Relaxed structures: Sc5RhGa4

Films of Sc5RhGa4 were cut with (110) or (101) faces. Each has the bulk's composition, and bare surfaces. Indices refer to the conventional cell of the ordered crystal (P4/mmm). On the cubic axes of the simpler crystal in which Ga and Rh aren't told apart, (110) is of the type {110} and (101) is of the type {510}. The in-plane lattice was held at the bulk's, and all atoms relaxed.

Sc5RhGa4 (P4/mmm), relaxed in PBEsol:
{"group": "P4/mmm", "cell": {"a": 3.299, "c": 16.322}, "sites": [["Ga", "2h", 0.5, 0.5, 0.1022], ["Ga", "2h", 0.5, 0.5, 0.3068], ["Rh", "1d", 0.5, 0.5, 0.5], ["Sc", "1a", 0, 0, 0], ["Sc", "2g", 0, 0, 0.2043], ["Sc", "2g", 0, 0, 0.4074]]}

The (110) surface of Sc5RhGa4 (P4/mmm), 9.3 Å film, relaxed in r2SCAN:
40
Lattice="16.4858 0 0 0 4.7046 0 0 0 19.9974" pbc="T T F"
Sc 0 2.352 6.349
Ga 5.036 0 6.392
Ga 11.45 0 6.392
Sc 3.366 2.352 6.394
Sc 13.12 2.352 6.394
Ga 1.666 0 6.467
Ga 14.82 0 6.467
Sc 6.709 2.352 6.458
Sc 9.777 2.352 6.458
Rh 8.243 0 6.732
Ga 1.688 2.352 8.719
Ga 14.798 2.352 8.719
Sc 6.724 0 8.824
Sc 9.762 0 8.824
Ga 5.075 2.352 8.774
Rh 8.243 2.352 8.796
Ga 11.411 2.352 8.774
Sc 0 0 8.9
Sc 3.381 0 8.876
Sc 13.105 0 8.876
Sc 0 2.352 11.097
Sc 3.381 2.352 11.121
Sc 13.105 2.352 11.121
Ga 5.075 0 11.224
Rh 8.243 0 11.201
Ga 11.411 0 11.224
Sc 6.724 2.352 11.174
Sc 9.762 2.352 11.174
Ga 1.688 0 11.279
Ga 14.798 0 11.279
Rh 8.243 2.352 13.266
Sc 6.709 0 13.54
Sc 9.777 0 13.54
Ga 1.666 2.352 13.53
Ga 14.82 2.352 13.53
Sc 0 0 13.649
Sc 3.366 0 13.604
Sc 13.12 0 13.604
Ga 5.036 2.352 13.605
Ga 11.45 2.352 13.605

The (110) surface of Sc5RhGa4 (P4/mmm), 9.3 Å film, relaxed in PBEsol:
40
Lattice="16.3222 0 0 0 4.6649 0 0 0 19.9974" pbc="T T F"
Sc 0 2.332 6.363
Sc 3.326 2.332 6.419
Sc 12.996 2.332 6.419
Ga 1.649 0 6.513
Ga 4.973 0 6.457
Ga 11.35 0 6.457
Ga 14.674 0 6.513
Sc 6.65 2.332 6.478
Sc 9.673 2.332 6.478
Rh 8.161 0 6.758
Ga 1.662 2.332 8.713
Ga 14.661 2.332 8.713
Sc 6.651 0 8.843
Sc 9.671 0 8.843
Ga 5.018 2.332 8.769
Rh 8.161 2.332 8.799
Ga 11.304 2.332 8.769
Sc 0 0 8.918
Sc 3.338 0 8.905
Sc 12.985 0 8.905
Sc 0 2.332 11.079
Sc 3.338 2.332 11.093
Sc 12.985 2.332 11.093
Ga 5.018 0 11.228
Rh 8.161 0 11.198
Ga 11.304 0 11.228
Sc 6.651 2.332 11.154
Sc 9.671 2.332 11.154
Ga 1.662 0 11.285
Ga 14.661 0 11.285
Rh 8.161 2.332 13.24
Sc 6.65 0 13.52
Sc 9.673 0 13.52
Ga 1.649 2.332 13.484
Ga 4.973 2.332 13.541
Ga 11.35 2.332 13.541
Ga 14.674 2.332 13.484
Sc 0 0 13.634
Sc 3.326 0 13.578
Sc 12.996 0 13.578

The (101) surface of Sc5RhGa4 (P4/mmm), 12.9 Å film, relaxed in r2SCAN:
40
Lattice="16.8181 0 0 0 3.3266 0 0 0 25.3339" pbc="T T F"
Ga 1.369 1.663 6.47
Sc 9.047 0 6.664
Sc 12.677 0 7.184
Ga 4.783 1.663 7.182
Sc 16.169 0 7.309
Rh 7.928 1.663 8.156
Sc 2.741 0 8.284
Ga 10.722 1.663 8.28
Ga 14.311 1.663 8.783
Sc 6.002 0 9.09
Ga 0.531 1.663 9.345
Sc 9.051 0 9.981
Sc 12.298 0 10.303
Ga 3.971 1.663 10.308
Sc 15.47 0 10.934
Rh 7.014 1.663 11.124
Sc 1.831 0 11.424
Ga 10.541 1.663 11.868
Sc 5.208 0 12.334
Ga 13.528 1.663 12.371
Sc 8.31 0 13
Ga 16.809 1.663 12.963
Ga 2.977 1.663 13.466
Sc 11.687 0 13.91
Rh 6.504 1.663 14.21
Sc 14.867 0 14.4
Sc 1.22 0 15.031
Ga 9.547 1.663 15.026
Sc 4.468 0 15.353
Ga 12.988 1.663 15.989
Sc 7.516 0 16.244
Ga 16.026 1.663 16.551
Sc 10.778 0 17.049
Ga 2.796 1.663 17.054
Rh 5.591 1.663 17.178
Sc 14.168 0 18.025
Sc 0.842 0 18.15
Ga 8.735 1.663 18.152
Sc 4.472 0 18.67
Ga 12.149 1.663 18.864

The (101) surface of Sc5RhGa4 (P4/mmm), 12.9 Å film, relaxed in PBEsol:
40
Lattice="16.6522 0 0 0 3.2986 0 0 0 25.3339" pbc="T T F"
Ga 1.379 1.649 6.514
Sc 8.996 0 6.714
Sc 12.56 0 7.218
Ga 4.715 1.649 7.216
Sc 16.001 0 7.367
Rh 7.849 1.649 8.195
Sc 2.706 0 8.343
Ga 10.633 1.649 8.343
Ga 14.166 1.649 8.833
Sc 5.93 0 9.123
Ga 0.521 1.649 9.386
Sc 8.956 0 10.003
Sc 12.177 0 10.328
Ga 3.918 1.649 10.347
Sc 15.32 0 10.952
Rh 6.941 1.649 11.133
Sc 1.804 0 11.445
Ga 10.429 1.649 11.874
Sc 5.157 0 12.34
Ga 13.406 1.649 12.37
Sc 8.228 0 12.994
Ga 16.631 1.649 12.964
Ga 2.956 1.649 13.459
Sc 11.582 0 13.889
Rh 6.444 1.649 14.201
Sc 14.717 0 14.382
Sc 1.208 0 15.006
Ga 9.467 1.649 14.987
Sc 4.429 0 15.331
Ga 12.864 1.649 15.948
Sc 7.455 0 16.211
Ga 15.872 1.649 16.501
Sc 10.679 0 16.991
Ga 2.752 1.649 16.991
Rh 5.536 1.649 17.139
Sc 14.036 0 17.967
Sc 0.826 0 18.116
Ga 8.67 1.649 18.118
Sc 4.389 0 18.62
Ga 12.006 1.649 18.82
